Relaxed structures: MgTi3Ru4

Biaxial strain was applied to MgTi3Ru4 in the (0001) plane. Positive strain is tensile. Indices refer to the conventional cell of the ordered crystal (R-3m). On the cubic axes of the simpler crystal in which Mg and Ti aren't told apart, (0001) is of the type {111}. The atoms and the rest of the lattice relaxed, so that the only stress is the imposed one.

MgTi3Ru4 (R-3m), relaxed in r2SCAN+SOC:
{"group": "R-3m", "cell": {"a": 4.349, "c": 21.123}, "sites": [["Mg", "3a", 0, 0, 0], ["Ru", "6c", 0, 0, 0.1272], ["Ru", "6c", 0, 0, 0.3787], ["Ti", "3b", 0, 0, 0.5], ["Ti", "6c", 0, 0, 0.2531]]}

MgTi3Ru4 (R-3m), relaxed in HSE06:
{"group": "R-3m", "cell": {"a": 4.346, "c": 20.893}, "sites": [["Mg", "3a", 0, 0, 0], ["Ru", "6c", 0, 0, 0.1272], ["Ru", "6c", 0, 0, 0.379], ["Ti", "3b", 0, 0, 0.5], ["Ti", "6c", 0, 0, 0.2535]]}

MgTi3Ru4 (R-3m), -1% biaxial strain in the (0001) plane, relaxed in r2SCAN:
{"group": "R-3m", "cell": {"a": 4.306, "c": 21.346}, "sites": [["Mg", "3a", 0, 0, 0], ["Ru", "6c", 0, 0, 0.1271], ["Ru", "6c", 0, 0, 0.3786], ["Ti", "3b", 0, 0, 0.5], ["Ti", "6c", 0, 0, 0.2531]]}

MgTi3Ru4 (R-3m), -1% biaxial strain in the (0001) plane, relaxed in PBEsol:
{"group": "R-3m", "cell": {"a": 4.281, "c": 21.215}, "sites": [["Mg", "3a", 0, 0, 0], ["Ru", "6c", 0, 0, 0.1272], ["Ru", "6c", 0, 0, 0.3788], ["Ti", "3b", 0, 0, 0.5], ["Ti", "6c", 0, 0, 0.2531]]}

MgTi3Ru4 (R-3m), -1% biaxial strain in the (0001) plane, relaxed in r2SCAN+SOC:
{"group": "R-3m", "cell": {"a": 4.306, "c": 21.348}, "sites": [["Mg", "3a", 0, 0, 0], ["Ru", "6c", 0, 0, 0.1271], ["Ru", "6c", 0, 0, 0.3786], ["Ti", "3b", 0, 0, 0.5], ["Ti", "6c", 0, 0, 0.2531]]}

MgTi3Ru4 (R-3m), -1% biaxial strain in the (0001) plane, relaxed in HSE06:
{"group": "R-3m", "cell": {"a": 4.303, "c": 21.123}, "sites": [["Mg", "3a", 0, 0, 0], ["Ru", "6c", 0, 0, 0.1271], ["Ru", "6c", 0, 0, 0.3788], ["Ti", "3b", 0, 0, 0.5], ["Ti", "6c", 0, 0, 0.2534]]}

MgTi3Ru4 (R-3m), +1% biaxial strain in the (0001) plane, relaxed in r2SCAN:
{"group": "R-3m", "cell": {"a": 4.393, "c": 20.908}, "sites": [["Mg", "3a", 0, 0, 0], ["Ru", "6c", 0, 0, 0.1274], ["Ru", "6c", 0, 0, 0.3788], ["Ti", "3b", 0, 0, 0.5], ["Ti", "6c", 0, 0, 0.2531]]}

MgTi3Ru4 (R-3m), +1% biaxial strain in the (0001) plane, relaxed in PBEsol:
{"group": "R-3m", "cell": {"a": 4.368, "c": 20.796}, "sites": [["Mg", "3a", 0, 0, 0], ["Ru", "6c", 0, 0, 0.1275], ["Ru", "6c", 0, 0, 0.379], ["Ti", "3b", 0, 0, 0.5], ["Ti", "6c", 0, 0, 0.253]]}

MgTi3Ru4 (R-3m), +1% biaxial strain in the (0001) plane, relaxed in r2SCAN+SOC:
{"group": "R-3m", "cell": {"a": 4.393, "c": 20.913}, "sites": [["Mg", "3a", 0, 0, 0], ["Ru", "6c", 0, 0, 0.1274], ["Ru", "6c", 0, 0, 0.3788], ["Ti", "3b", 0, 0, 0.5], ["Ti", "6c", 0, 0, 0.253]]}

MgTi3Ru4 (R-3m), +1% biaxial strain in the (0001) plane, relaxed in HSE06:
{"group": "R-3m", "cell": {"a": 4.389, "c": 20.703}, "sites": [["Mg", "3a", 0, 0, 0], ["Ru", "6c", 0, 0, 0.1274], ["Ru", "6c", 0, 0, 0.379], ["Ti", "3b", 0, 0, 0.5], ["Ti", "6c", 0, 0, 0.2534]]}

MgTi3Ru4 (R-3m), +2% biaxial strain in the (0001) plane, relaxed in r2SCAN:
{"group": "R-3m", "cell": {"a": 4.436, "c": 20.714}, "sites": [["Mg", "3a", 0, 0, 0], ["Ru", "6c", 0, 0, 0.1276], ["Ru", "6c", 0, 0, 0.3789], ["Ti", "3b", 0, 0, 0.5], ["Ti", "6c", 0, 0, 0.253]]}

MgTi3Ru4 (R-3m), +2% biaxial strain in the (0001) plane, relaxed in PBEsol:
{"group": "R-3m", "cell": {"a": 4.411, "c": 20.61}, "sites": [["Mg", "3a", 0, 0, 0], ["Ru", "6c", 0, 0, 0.1278], ["Ru", "6c", 0, 0, 0.379], ["Ti", "3b", 0, 0, 0.5], ["Ti", "6c", 0, 0, 0.2529]]}

MgTi3Ru4 (R-3m), +2% biaxial strain in the (0001) plane, relaxed in r2SCAN+SOC:
{"group": "R-3m", "cell": {"a": 4.436, "c": 20.72}, "sites": [["Mg", "3a", 0, 0, 0], ["Ru", "6c", 0, 0, 0.1276], ["Ru", "6c", 0, 0, 0.3788], ["Ti", "3b", 0, 0, 0.5], ["Ti", "6c", 0, 0, 0.2529]]}

MgTi3Ru4 (R-3m), +2% biaxial strain in the (0001) plane, relaxed in HSE06:
{"group": "R-3m", "cell": {"a": 4.433, "c": 20.536}, "sites": [["Mg", "3a", 0, 0, 0], ["Ru", "6c", 0, 0, 0.1277], ["Ru", "6c", 0, 0, 0.379], ["Ti", "3b", 0, 0, 0.5], ["Ti", "6c", 0, 0, 0.2532]]}

MgTi3Ru4 (R-3m), +2% biaxial strain in the (0001) plane, other dimensions held, relaxed in r2SCAN:
{"group": "R-3m", "cell": {"a": 4.436, "c": 21.12}, "sites": [["Mg", "3a", 0, 0, 0], ["Ru", "6c", 0, 0, 0.1276], ["Ru", "6c", 0, 0, 0.3792], ["Ti", "3b", 0, 0, 0.5], ["Ti", "6c", 0, 0, 0.2528]]}

MgTi3Ru4 (R-3m), +2% biaxial strain in the (0001) plane, other dimensions held, relaxed in PBEsol:
{"group": "R-3m", "cell": {"a": 4.411, "c": 20.998}, "sites": [["Mg", "3a", 0, 0, 0], ["Ru", "6c", 0, 0, 0.1277], ["Ru", "6c", 0, 0, 0.3793], ["Ti", "3b", 0, 0, 0.5], ["Ti", "6c", 0, 0, 0.2528]]}

MgTi3Ru4 (R-3m), +2% biaxial strain in the (0001) plane, other dimensions held, relaxed in r2SCAN+SOC:
{"group": "R-3m", "cell": {"a": 4.436, "c": 21.123}, "sites": [["Mg", "3a", 0, 0, 0], ["Ru", "6c", 0, 0, 0.1276], ["Ru", "6c", 0, 0, 0.3791], ["Ti", "3b", 0, 0, 0.5], ["Ti", "6c", 0, 0, 0.2528]]}

MgTi3Ru4 (R-3m), +2% biaxial strain in the (0001) plane, other dimensions held, relaxed in HSE06:
{"group": "R-3m", "cell": {"a": 4.433, "c": 20.89}, "sites": [["Mg", "3a", 0, 0, 0], ["Ru", "6c", 0, 0, 0.1277], ["Ru", "6c", 0, 0, 0.3793], ["Ti", "3b", 0, 0, 0.5], ["Ti", "6c", 0, 0, 0.2531]]}
